Relaxed structures: Cs2OsO2F4

One point defect at a time was put into Cs2OsO2F4: O vacancy; F interstitial. The perfect cell has 36 atoms. Its lattice was held, and the atoms relaxed.

Cs2OsO2F4 (C2/m), relaxed in PBEsol:
{"group": "C2/m", "cell": {"a": 10.567, "b": 6.316, "c": 5.013, "beta": 90.81}, "sites": [["Cs", "4i", 0.1648, 0.5, 0.2977], ["F", "8j", 0.0802, 0.231, 0.7947], ["O", "4i", 0.13, 0, 0.2177], ["Os", "2a", 0, 0, 0]]}

Cs2OsO2F4 (C2/m), relaxed in r2SCAN+D3(BJ)-ATM:
{"group": "C2/m", "cell": {"a": 10.637, "b": 6.341, "c": 4.944, "beta": 90.35}, "sites": [["Cs", "4i", 0.1647, 0.5, 0.2989], ["F", "8j", 0.0794, 0.2301, 0.7898], ["O", "4i", 0.1291, 0, 0.2166], ["Os", "2a", 0, 0, 0]]}

A neutral O vacancy in Cs2OsO2F4 (C2/m), 36-atom cell, spin-polarized, relaxed in r2SCAN:
35
Lattice="-0.0663 6.3649 4.9859 -0.0663 -6.3649 4.9859 10.6729 0 0.0598" pbc="T T T"
Cs 7.126 0 1.506
Cs 8.854 -3.197 3.535
Cs 8.854 3.197 3.535
Cs 3.632 0 3.559
O 3.888 -3.148 3.946
F 0.835 -1.43 3.86
O 9.261 0 3.939
F 0.835 1.43 3.86
O 3.888 3.148 3.946
F 6.104 -4.637 3.991
F 6.134 -1.738 4.003
F 6.134 1.738 4.003
F 6.104 4.637 3.991
F 1.016 -4.98 4.176
F 1.016 4.98 4.176
Os -0.031 0 4.928
Os 5.248 -3.191 5.026
Os 5.248 3.191 5.026
F 9.709 -4.821 5.987
F 4.361 -4.651 6.043
O 1.33 0 6.012
F 4.361 4.651 6.043
F 9.709 4.821 5.987
O 6.582 -3.179 6.136
F 4.389 -1.718 6.06
F 9.789 -1.443 6.051
F 9.789 1.443 6.051
F 4.389 1.718 6.06
O 6.582 3.179 6.136
Cs 1.653 -3.124 6.518
Cs 7.049 0 6.526
Cs 1.653 3.124 6.518
Cs 3.556 0 8.43
O 8.855 0 9.009
Os 10.385 0 9.888

A neutral O vacancy in Cs2OsO2F4 (C2/m), 36-atom cell, spin-polarized, relaxed in PBEsol:
35
Lattice="-0.0822 6.3157 5.0124 -0.0822 -6.3157 5.0124 10.5666 0 0.0246" pbc="T T T"
Cs 7.05 0 1.469
Cs 8.734 -3.165 3.535
Cs 8.734 3.165 3.535
Cs 3.591 0 3.593
F 0.818 -1.43 3.872
O 9.133 0 3.912
F 0.818 1.43 3.872
F 6.034 -4.612 4.014
O 3.82 -3.121 3.951
F 6.067 -1.711 4.033
F 6.067 1.711 4.033
O 3.82 3.121 3.951
F 6.034 4.612 4.014
F 1.007 -4.945 4.215
F 1.007 4.945 4.215
Os -0.044 0 4.937
Os 5.177 -3.166 5.047
Os 5.177 3.166 5.047
F 9.579 -4.791 5.963
F 9.671 -1.444 6.025
O 1.318 0 6.033
F 9.671 1.444 6.025
F 9.579 4.791 5.963
F 4.285 -4.626 6.054
F 4.319 -1.694 6.077
F 4.319 1.694 6.077
F 4.285 4.626 6.054
O 6.515 -3.161 6.163
O 6.515 3.161 6.163
Cs 1.623 -3.09 6.54
Cs 6.974 0 6.52
Cs 1.623 3.09 6.54
Cs 3.511 0 8.46
O 8.722 0 9.008
Os 10.247 0 9.898

A neutral O vacancy in Cs2OsO2F4 (C2/m), 36-atom cell, spin-polarized, relaxed in r2SCAN+D3(BJ)-ATM:
35
Lattice="-0.0621 6.3411 4.9435 -0.0621 -6.3411 4.9435 10.6364 0 0.0678" pbc="T T T"
Cs 7.096 0 1.508
Cs 8.831 -3.186 3.512
Cs 3.614 0 3.525
Cs 8.831 3.186 3.512
F 0.835 -1.428 3.822
F 0.835 1.428 3.822
O 3.875 -3.138 3.905
O 9.225 0 3.914
O 3.875 3.138 3.905
F 6.091 -4.625 3.951
F 6.119 -1.726 3.962
F 6.119 1.726 3.962
F 6.091 4.625 3.951
F 1.019 -4.955 4.129
F 1.019 4.955 4.129
Os -0.029 0 4.892
Os 5.236 -3.179 4.984
Os 5.236 3.179 4.984
F 9.681 -4.8 5.955
F 4.349 -4.639 6
F 4.377 -1.706 6.015
F 9.757 -1.442 6.024
O 1.334 0 5.973
F 9.757 1.442 6.024
F 4.377 1.706 6.015
F 4.349 4.639 6
F 9.681 4.8 5.955
O 6.568 -3.167 6.095
O 6.568 3.167 6.095
Cs 1.653 -3.113 6.465
Cs 7.026 0 6.474
Cs 1.653 3.113 6.465
Cs 3.55 0 8.365
O 8.828 0 8.942
Os 10.361 0 9.814

A neutral F interstitial in Cs2OsO2F4 (C2/m), 36-atom cell, spin-polarized, relaxed in r2SCAN:
37
Lattice="-0.0663 6.3649 4.9859 -0.0663 -6.3649 4.9859 10.6729 0 0.0598" pbc="T T T"
O 1.44 0.073 1.069
Cs 7.204 0.071 1.525
Cs 3.593 0.195 3.394
Cs 8.911 3.36 3.432
Cs 9.001 -3.106 3.451
O 6.146 -4.413 3.85
O 9.143 0.165 3.907
F 6.178 1.933 3.934
F 0.834 5.012 3.95
F 0.849 -4.757 3.989
F 3.792 -3.057 3.984
F 6.186 -1.713 3.98
F 0.793 -1.217 4.003
F 0.764 1.571 3.98
O 3.954 3.35 3.986
F 6.205 4.793 3.957
Os 5.455 -3.23 4.934
Os 0.006 -6.241 4.988
Os 10.497 0.167 5.007
Os 5.353 3.365 5.013
F 4.633 -4.747 5.878
F 7.204 -3.363 5.864
F 3.244 -0.66 5.874
F 9.505 1.632 5.925
F 9.593 -1.306 5.958
F 9.853 -4.796 6.095
F 4.514 1.974 6.107
O 6.737 3.345 6.064
F 4.518 4.783 6.088
F 9.832 5.017 6.07
O 5.009 -2.3 6.3
O 0.892 0.271 6.286
Cs 1.792 -2.953 6.437
Cs 6.902 0.101 6.444
Cs 1.762 3.278 6.461
Cs 3.448 0.104 8.45
O 9.254 0.115 8.951

A neutral F interstitial in Cs2OsO2F4 (C2/m), 36-atom cell, spin-polarized, relaxed in PBEsol:
37
Lattice="-0.0822 6.3157 5.0124 -0.0822 -6.3157 5.0124 10.5666 0 0.0246" pbc="T T T"
O 1.458 0.053 1.069
Cs 7.131 0.057 1.507
Cs 3.533 0.177 3.428
Cs 8.81 3.328 3.414
Cs 8.885 -3.085 3.45
O 6.074 -4.392 3.821
O 9.016 0.178 3.882
F 0.832 -4.72 4.02
F 3.72 -3.04 4.001
F 6.138 -1.701 3.993
F 0.732 1.579 4.019
F 6.106 1.912 3.956
O 3.886 3.335 3.969
F 6.139 4.763 3.959
F 0.815 4.971 3.969
F 0.759 -1.219 4.051
Os 5.396 -3.227 4.942
Os -0.001 -6.196 5.02
Os 10.354 0.173 5.011
Os 5.279 3.347 5.016
F 4.573 -4.743 5.887
F 7.145 -3.387 5.868
F 3.209 -0.623 5.913
F 9.357 1.635 5.925
F 9.45 -1.295 5.962
F 9.755 -4.761 6.099
F 4.431 1.969 6.105
O 6.657 3.337 6.082
F 4.436 4.764 6.077
F 9.723 4.97 6.065
O 4.957 -2.273 6.304
O 0.877 0.292 6.316
Cs 1.795 -2.906 6.443
Cs 6.79 0.105 6.449
Cs 1.722 3.245 6.463
Cs 3.387 0.111 8.479
O 9.112 0.109 8.981

A neutral F interstitial in Cs2OsO2F4 (C2/m), 36-atom cell, spin-polarized, relaxed in r2SCAN+D3(BJ)-ATM:
37
Lattice="-0.0621 6.3411 4.9435 -0.0621 -6.3411 4.9435 10.6364 0 0.0678" pbc="T T T"
O 1.432 0.076 1.067
Cs 7.177 0.073 1.515
Cs 8.974 -3.088 3.429
Cs 3.584 0.2 3.363
Cs 8.882 3.346 3.417
O 6.132 -4.399 3.824
F 0.851 -4.731 3.946
F 3.779 -3.042 3.944
F 6.168 -1.697 3.941
O 9.115 0.161 3.878
F 0.773 1.57 3.934
F 6.162 1.917 3.894
F 6.189 4.78 3.925
F 0.835 4.987 3.907
F 0.804 -1.219 3.956
O 3.937 3.334 3.951
Os 0.005 -6.217 4.94
Os 5.438 -3.21 4.898
Os 10.475 0.165 4.971
Os 5.338 3.347 4.977
F 4.613 -4.722 5.843
F 7.183 -3.335 5.83
F 3.228 -0.672 5.825
F 9.577 -1.31 5.924
F 9.487 1.631 5.89
O 6.722 3.326 6.027
F 9.794 4.992 6.025
F 9.813 -4.771 6.052
F 4.501 1.952 6.066
F 4.503 4.764 6.053
O 0.908 0.27 6.239
O 4.989 -2.278 6.261
Cs 1.779 -2.959 6.39
Cs 6.898 0.1 6.397
Cs 1.758 3.27 6.412
Cs 3.445 0.102 8.388
O 9.224 0.118 8.865
